MoNi4Pt3 (R-3m)

This crystal was modelled from MoRu4Pt3 (R-3m; itself made from Ru by substitution) by replacing Ru by Ni.

Method
We optimised the atoms and lattice with plane-wave PBE in Quantum ESPRESSO, keeping the symmetry. For comparison we relaxed it with the machine-learned potential SevenNet-l3i5.

Computing times, on virtual CPUs of a shared server
Method | k-points | One run
PBE (Quantum ESPRESSO) | 9×9×9 | 14 min on 16 CPUs
SevenNet-l3i5 | n/a | under 1 s on 1 CPU
One run is the wall time to compute the 8-atom cell from scratch, at fixed geometry with those k-points, plus any analysis of its bands, orbitals and charges, which differs between methods.

The density of states is a broadened average over interpolated bands, and can be 20% or more from the value at the Fermi level itself. The spins were started parallel, and another order may lie lower.

Properties
Property | Method and value
Formation energy (eV/atom) | PBE gives −0.059, SevenNet-l3i5 gives −0.075
Spin moment per atom (μB) | PBE gives 0.28
Volume per atom (Å³) | PBE gives 13.47, SevenNet-l3i5 gives 13.47
Bulk modulus (GPa) | SevenNet-l3i5 gives 242
Density of states at E_F (states/eV per atom) | PBE gives 1.34

It has no band gap in PBE.

Stability
At 0 K, SevenNet-l3i5 finds a vibration that is very soft or unstable.

Structure
The crystal is trigonal (R-3m). Its primitive cell in POSCAR format:
MoNi4Pt3
1.0
2.7032 1.5607 4.2569
-2.7032 1.5607 4.2569
0 -3.1214 4.2569
Mo Ni Pt
1 4 3
Direct
0.5 0.5 0.5
0 0.5 0.5
0.5 0 0.5
0.5 0.5 0
0 0 0
0 0 0.5
0 0.5 0
0.5 0 0